Computed properties of ZnPb2HgS4 (P-42m)

ZnPb2HgS4 was built from Cd3HgS4 (P-43m) by replacing 33.3% of the Cd by Zn in an ordered pattern, then replacing Cd by Pb.

How was it computed?
Our DFT code relaxed the cell in HSE06, with our DFT code's soft PAW datasets, plane waves to 420 eV, Gaussian smearing of 0.02 eV. A copy was also relaxed with r2SCAN (our DFT code) and PBEsol+U (VASP; U = 7.5 eV on Zn d).

Computing times, on virtual CPUs of a shared AMD EPYC server
Method | k-points | One run
HSE06 (our DFT code) | 5×5×5 | 54 s on 4 CPUs
r2SCAN (our DFT code) | 5×5×5 | 61 s on 1 CPU
PBEsol+U (VASP) | 5×5×5 | not given
rSCAN (GPAW) | 5×5×5 | not given
r2SCANh (VASP) | 3×3×3 | not given
One run is the wall time to compute the 8-atom cell from scratch, at fixed geometry with those k-points, plus any analysis of its bands, orbitals and charges, which differs between methods. Semilocal runs correct the energies, forces and stresses of r2SCANh (VASP) for a coarse k-mesh, and a single run's time leaves them out.

A machine-learned potential finds that this structure, once disturbed, distorts and gains at least 62 meV per atom. Spin-orbit coupling is left out of the properties listed below, though the crystal holds Hg and Pb. The formation energy's elemental references include the S8 molecule.

What does the calculation predict?
Property | HSE06 | r2SCAN | PBEsol+U
Band gap (eV) | 1.30 | 0.82 | 0.55
Formation energy (eV/atom) | −0.416 | −0.464 | n/a
Volume per atom (Å³) | 28.69 | 28.45 | 27.46
Harmonic-mean electron mass (m_e) | n/a | 0.296 | 0.304
Harmonic-mean hole mass (m_e) | n/a | 0.70 | 0.65
Highest TO phonon at Γ (cm⁻¹) | 280 | 284 | n/a

In HSE06 the gap is indirect. HLE16 in the program VASP disagrees on the harmonic-mean hole mass, giving 1.02 m_e.

What is known of its stability?
At 0 K, HSE06 finds no imaginary vibration at the zone centre, though PBEsol in our DFT code finds it unstable against strain.

Where are the atoms?
{"space_group": "P-42m (No. 111)", "abc_angstrom": [6.02, 6.02, 6.333], "angles": [90, 90, 90], "sites": [["S", "4n", 0.2639, 0.7361, 0.2045], ["Zn", "1d", 0.5, 0.5, 0], ["Pb", "2f", 0, 0.5, 0.5], ["Hg", "1a", 0, 0, 0]]}